Relaxed structures: Sc4Ag2CuAl

One point defect at a time was put into Sc4Ag2CuAl: Cu-on-Al antisite; Sc vacancy (8-fold site); Ag-on-Sc antisite (8-fold site). The perfect cell has 32 atoms. Its lattice was held, and the atoms relaxed.

A neutral Cu-on-Al antisite in Sc4Ag2CuAl (R-3m), 32-atom cell, relaxed in r2SCAN:
{"group": "R-3m", "cell": {"a": 9.548, "c": 23.29}, "sites": [["Ag", "6c", 0, 0, 0.2563], ["Ag", "18h", 0.0067, 0.5033, 0.2536], ["Al", "9e", 0, 0.5, 0], ["Cu", "3a", 0, 0, 0], ["Cu", "3b", 0, 0, 0.5], ["Cu", "9d", 0, 0.5, 0.5], ["Sc", "6c", 0, 0, 0.1265], ["Sc", "6c", 0, 0, 0.3793], ["Sc", "18h", 0.0039, 0.5019, 0.8712], ["Sc", "18h", 0.0092, 0.5046, 0.6213]]}

A neutral Cu-on-Al antisite in Sc4Ag2CuAl (R-3m), 32-atom cell, relaxed in PBEsol:
{"group": "R-3m", "cell": {"a": 9.461, "c": 23.093}, "sites": [["Ag", "6c", 0, 0, 0.2566], ["Ag", "18h", 0.0067, 0.5034, 0.2538], ["Al", "9e", 0, 0.5, 0], ["Cu", "3a", 0, 0, 0], ["Cu", "3b", 0, 0, 0.5], ["Cu", "9d", 0, 0.5, 0.5], ["Sc", "6c", 0, 0, 0.1265], ["Sc", "6c", 0, 0, 0.3792], ["Sc", "18h", 0.0039, 0.5019, 0.8713], ["Sc", "18h", 0.0089, 0.5045, 0.6214]]}

A neutral Sc vacancy (8-fold site) in Sc4Ag2CuAl (R-3m), 32-atom cell, relaxed in r2SCAN:
{"group": "R3m", "cell": {"a": 9.548, "c": 23.29}, "sites": [["Ag", "3a", 0, 0, 0.2526], ["Ag", "3a", 0, 0, 0.7716], ["Ag", "9b", 0.0097, 0.5048, 0.7514], ["Ag", "9b", 0.1684, 0.3369, 0.5741], ["Al", "3a", 0, 0, 0.5012], ["Al", "9b", 0.0278, 0.5139, 0.5016], ["Cu", "3a", 0, 0, 0.0121], ["Cu", "9b", 0.0092, 0.5046, 0.9967], ["Sc", "3a", 0, 0, 0.1245], ["Sc", "3a", 0, 0, 0.3702], ["Sc", "3a", 0, 0, 0.6281], ["Sc", "9b", 0.0067, 0.5033, 0.1175], ["Sc", "9b", 0.0069, 0.5034, 0.8782], ["Sc", "9b", 0.0118, 0.5059, 0.3727], ["Sc", "9b", 0.0132, 0.5066, 0.6277]]}

A neutral Sc vacancy (8-fold site) in Sc4Ag2CuAl (R-3m), 32-atom cell, relaxed in PBEsol:
{"group": "R3m", "cell": {"a": 9.461, "c": 23.093}, "sites": [["Ag", "3a", 0, 0, 0.2533], ["Ag", "3a", 0, 0, 0.7708], ["Ag", "9b", 0.0111, 0.5056, 0.7515], ["Ag", "9b", 0.1682, 0.3364, 0.5737], ["Al", "3a", 0, 0, 0.5016], ["Al", "9b", 0.0323, 0.5161, 0.502], ["Cu", "3a", 0, 0, 0.0131], ["Cu", "9b", 0.0098, 0.5049, 0.9962], ["Sc", "3a", 0, 0, 0.126], ["Sc", "3a", 0, 0, 0.3707], ["Sc", "3a", 0, 0, 0.6281], ["Sc", "9b", 0.0073, 0.5037, 0.878], ["Sc", "9b", 0.0074, 0.5037, 0.117], ["Sc", "9b", 0.0112, 0.5056, 0.3726], ["Sc", "9b", 0.0143, 0.5072, 0.6276]]}

A neutral Ag-on-Sc antisite (8-fold site) in Sc4Ag2CuAl (R-3m), 32-atom cell, relaxed in r2SCAN:
{"group": "R3m", "cell": {"a": 9.548, "c": 23.29}, "sites": [["Ag", "3a", 0, 0, 0.2517], ["Ag", "3a", 0, 0, 0.7615], ["Ag", "3a", 0, 0, 0.8866], ["Ag", "9b", 0.009, 0.5045, 0.7516], ["Ag", "9b", 0.0104, 0.5052, 0.2439], ["Al", "3a", 0, 0, 0.5016], ["Al", "9b", 0.0203, 0.5102, 0.5005], ["Cu", "3a", 0, 0, 0.0094], ["Cu", "9b", 0.0075, 0.5037, 0.9964], ["Sc", "3a", 0, 0, 0.124], ["Sc", "3a", 0, 0, 0.3709], ["Sc", "3a", 0, 0, 0.6301], ["Sc", "9b", 0.0031, 0.5016, 0.1187], ["Sc", "9b", 0.0046, 0.5023, 0.3722], ["Sc", "9b", 0.0065, 0.5032, 0.8778], ["Sc", "9b", 0.0107, 0.5054, 0.6271]]}

A neutral Ag-on-Sc antisite (8-fold site) in Sc4Ag2CuAl (R-3m), 32-atom cell, relaxed in PBEsol:
{"group": "R3m", "cell": {"a": 9.461, "c": 23.093}, "sites": [["Ag", "3a", 0, 0, 0.2517], ["Ag", "3a", 0, 0, 0.7615], ["Ag", "3a", 0, 0, 0.8871], ["Ag", "9b", 0.0093, 0.5046, 0.7519], ["Ag", "9b", 0.011, 0.5055, 0.2435], ["Al", "3a", 0, 0, 0.5018], ["Al", "9b", 0.0227, 0.5113, 0.5007], ["Cu", "3a", 0, 0, 0.0095], ["Cu", "9b", 0.0076, 0.5038, 0.996], ["Sc", "3a", 0, 0, 0.1246], ["Sc", "3a", 0, 0, 0.3709], ["Sc", "3a", 0, 0, 0.6303], ["Sc", "9b", 0.0031, 0.5015, 0.1184], ["Sc", "9b", 0.0044, 0.5022, 0.3722], ["Sc", "9b", 0.0072, 0.5036, 0.8777], ["Sc", "9b", 0.0121, 0.506, 0.627]]}

A neutral Ag-on-Sc antisite (8-fold site) in Sc4Ag2CuAl (R-3m), 32-atom cell, relaxed in r2SCAN+SOC:
{"group": "R3m", "cell": {"a": 9.546, "c": 23.279}, "sites": [["Ag", "3a", 0, 0, 0.252], ["Ag", "3a", 0, 0, 0.7616], ["Ag", "3a", 0, 0, 0.8868], ["Ag", "9b", 0.0092, 0.5046, 0.7514], ["Ag", "9b", 0.0106, 0.5053, 0.2439], ["Al", "3a", 0, 0, 0.5018], ["Al", "9b", 0.0209, 0.5105, 0.5005], ["Cu", "3a", 0, 0, 0.0096], ["Cu", "9b", 0.0078, 0.5039, 0.9962], ["Sc", "3a", 0, 0, 0.1244], ["Sc", "3a", 0, 0, 0.3711], ["Sc", "3a", 0, 0, 0.63], ["Sc", "9b", 0.0034, 0.5017, 0.1187], ["Sc", "9b", 0.0046, 0.5023, 0.3722], ["Sc", "9b", 0.0065, 0.5033, 0.8776], ["Sc", "9b", 0.0105, 0.5053, 0.627]]}
